Relaxed structures: NaLiY2F8

In NaLiY2F8, one F atom in 16 (next to 1 Na and 2 Y) was replaced by O or Cl. All runs used one cell of 24 atoms, in which the atoms and the lattice relaxed.

NaLiY2F8 (Cmcm), relaxed in HSE06:
{"group": "Cmcm", "cell": {"a": 10.498, "b": 8.293, "c": 7.045}, "sites": [["F", "4c", 0, 0.0855, 0.75], ["F", "4c", 0, 0.3911, 0.75], ["F", "8g", 0.219, 0.4729, 0.25], ["F", "16h", 0.1377, 0.2023, 0.0506], ["Li", "4a", 0, 0, 0], ["Na", "4c", 0, 0.3403, 0.25], ["Y", "8g", 0.1867, 0.2635, 0.75]]}

NaLiY2F8 (Cmcm), relaxed in PBEsol:
{"group": "Cmcm", "cell": {"a": 10.424, "b": 8.271, "c": 7.002}, "sites": [["F", "4c", 0, 0.0876, 0.75], ["F", "4c", 0, 0.3918, 0.75], ["F", "8g", 0.2187, 0.4725, 0.25], ["F", "16h", 0.1376, 0.2008, 0.0511], ["Li", "4a", 0, 0, 0], ["Na", "4c", 0, 0.3407, 0.25], ["Y", "8g", 0.1867, 0.2636, 0.75]]}

NaLiY2F8 (Cmcm), relaxed in r2SCAN:
{"group": "Cmcm", "cell": {"a": 10.447, "b": 8.275, "c": 7.017}, "sites": [["F", "4c", 0, 0.087, 0.75], ["F", "4c", 0, 0.3933, 0.75], ["F", "8g", 0.2175, 0.4713, 0.25], ["F", "16h", 0.1371, 0.1995, 0.0514], ["Li", "4a", 0, 0, 0], ["Na", "4c", 0, 0.3387, 0.25], ["Y", "8g", 0.1864, 0.2641, 0.75]]}

O substituting for F (next to 1 Na and 2 Y) in NaLiY2F8 (Cmcm), 1 in 16, spin-polarized, relaxed in HSE06:
{"group": "Amm2", "cell": {"a": 7.043, "b": 10.601, "c": 8.297}, "sites": [["F", "2a", 0, 0, 0.6107], ["F", "2a", 0, 0, 0.9169], ["F", "2b", 0.5, 0, 0.0926], ["F", "4d", 0, 0.2158, 0.4698], ["F", "4e", 0.5, 0.2127, 0.527], ["F", "8f", 0.1984, 0.1402, 0.1955], ["F", "8f", 0.2997, 0.1379, 0.7983], ["Li", "4c", 0.2408, 0, 0.018], ["Na", "2a", 0, 0, 0.3412], ["Na", "2b", 0.5, 0, 0.6656], ["O", "2b", 0.5, 0, 0.3712], ["Y", "4d", 0, 0.1863, 0.7355], ["Y", "4e", 0.5, 0.1922, 0.2628]]}

O substituting for F (next to 1 Na and 2 Y) in NaLiY2F8 (Cmcm), 1 in 16, spin-polarized, relaxed in PBEsol:
{"group": "Amm2", "cell": {"a": 7.0, "b": 10.522, "c": 8.257}, "sites": [["F", "2a", 0, 0, 0.6093], ["F", "2a", 0, 0, 0.9145], ["F", "2b", 0.5, 0, 0.0962], ["F", "4d", 0, 0.215, 0.4697], ["F", "4e", 0.5, 0.2087, 0.5304], ["F", "8f", 0.1988, 0.1423, 0.194], ["F", "8f", 0.3003, 0.136, 0.8048], ["Li", "4c", 0.2441, 0, 0.0088], ["Na", "2a", 0, 0, 0.3385], ["Na", "2b", 0.5, 0, 0.6588], ["O", "2b", 0.5, 0, 0.3657], ["Y", "4d", 0, 0.1858, 0.7361], ["Y", "4e", 0.5, 0.1929, 0.2657]]}

O substituting for F (next to 1 Na and 2 Y) in NaLiY2F8 (Cmcm), 1 in 16, spin-polarized, relaxed in r2SCAN:
{"group": "Amm2", "cell": {"a": 7.013, "b": 10.552, "c": 8.264}, "sites": [["F", "2a", 0, 0, 0.6081], ["F", "2a", 0, 0, 0.9151], ["F", "2b", 0.5, 0, 0.0942], ["F", "4d", 0, 0.2143, 0.4689], ["F", "4e", 0.5, 0.2092, 0.5306], ["F", "8f", 0.1984, 0.1412, 0.1937], ["F", "8f", 0.3008, 0.1358, 0.8045], ["Li", "4c", 0.2454, 0, 0.0087], ["Na", "2a", 0, 0, 0.337], ["Na", "2b", 0.5, 0, 0.6635], ["O", "2b", 0.5, 0, 0.3719], ["Y", "4d", 0, 0.1856, 0.7357], ["Y", "4e", 0.5, 0.1923, 0.2649]]}

Cl substituting for F (next to 1 Na and 2 Y) in NaLiY2F8 (Cmcm), 1 in 16, relaxed in HSE06:
{"group": "Amm2", "cell": {"a": 7.098, "b": 10.961, "c": 8.377}, "sites": [["Cl", "2b", 0.5, 0, 0.4427], ["F", "2a", 0, 0, 0.617], ["F", "2a", 0, 0, 0.923], ["F", "2b", 0.5, 0, 0.0847], ["F", "4d", 0, 0.2228, 0.4652], ["F", "4e", 0.5, 0.242, 0.9943], ["F", "8f", 0.195, 0.133, 0.1996], ["F", "8f", 0.2975, 0.1479, 0.7599], ["Li", "4c", 0.2141, 0, 0.0544], ["Na", "2a", 0, 0, 0.3577], ["Na", "2b", 0.5, 0, 0.7729], ["Y", "4d", 0, 0.1889, 0.7251], ["Y", "4e", 0.5, 0.1914, 0.243]]}

Cl substituting for F (next to 1 Na and 2 Y) in NaLiY2F8 (Cmcm), 1 in 16, relaxed in PBEsol:
{"group": "Amm2", "cell": {"a": 7.059, "b": 10.881, "c": 8.341}, "sites": [["Cl", "2b", 0.5, 0, 0.4438], ["F", "2a", 0, 0, 0.6156], ["F", "2a", 0, 0, 0.9187], ["F", "2b", 0.5, 0, 0.0864], ["F", "4d", 0, 0.2227, 0.4651], ["F", "4e", 0.5, 0.2427, 0.9959], ["F", "8f", 0.1945, 0.1332, 0.1989], ["F", "8f", 0.2977, 0.1475, 0.7629], ["Li", "4c", 0.2162, 0, 0.0503], ["Na", "2a", 0, 0, 0.3562], ["Na", "2b", 0.5, 0, 0.7701], ["Y", "4d", 0, 0.1888, 0.7251], ["Y", "4e", 0.5, 0.1909, 0.2443]]}

Cl substituting for F (next to 1 Na and 2 Y) in NaLiY2F8 (Cmcm), 1 in 16, relaxed in r2SCAN:
{"group": "Amm2", "cell": {"a": 7.076, "b": 10.892, "c": 8.356}, "sites": [["Cl", "2b", 0.5, 0, 0.4483], ["F", "2a", 0, 0, 0.613], ["F", "2a", 0, 0, 0.9183], ["F", "2b", 0.5, 0, 0.0859], ["F", "4d", 0, 0.2219, 0.4637], ["F", "4e", 0.5, 0.2411, 0.9961], ["F", "8f", 0.1942, 0.1326, 0.1978], ["F", "8f", 0.298, 0.1468, 0.763], ["Li", "4c", 0.2156, 0, 0.0501], ["Na", "2a", 0, 0, 0.354], ["Na", "2b", 0.5, 0, 0.7783], ["Y", "4d", 0, 0.1883, 0.7242], ["Y", "4e", 0.5, 0.1907, 0.2452]]}
